Relaxed structures: InN

Biaxial strain was applied to InN in the (10-10) plane. Positive strain is tensile. The atoms and the rest of the lattice relaxed, so that the only stress is the imposed one.

InN (P63mc), -0.75% biaxial strain in the (10-10) plane, relaxed in PBE (GPAW):
{"group": "Cmc2_1", "cell": {"a": 3.546, "b": 6.229, "c": 5.734}, "sites": [["In", "4a", 0, 0.334, 0.0001], ["N", "4a", 0, 0.3347, 0.6199]]}

InN (P63mc), -1.5% biaxial strain in the (10-10) plane, relaxed in PBE (GPAW):
{"group": "Cmc2_1", "cell": {"a": 3.519, "b": 6.27, "c": 5.69}, "sites": [["In", "4a", 0, 0.3347, 0.0009], ["N", "4a", 0, 0.3361, 0.6191]]}

InN (P63mc), -2.25% biaxial strain in the (10-10) plane, relaxed in PBE (GPAW):
{"group": "Cmc2_1", "cell": {"a": 3.493, "b": 6.311, "c": 5.647}, "sites": [["In", "4a", 0, 0.3354, 0.0018], ["N", "4a", 0, 0.3375, 0.6182]]}

InN (P63mc), -2.25% biaxial strain in the (10-10) plane, other dimensions held, relaxed in PBE (GPAW):
{"group": "Cmc2_1", "cell": {"a": 3.493, "b": 6.188, "c": 5.647}, "sites": [["In", "4a", 0, 0.3345, 0.0007], ["N", "4a", 0, 0.3357, 0.6193]]}
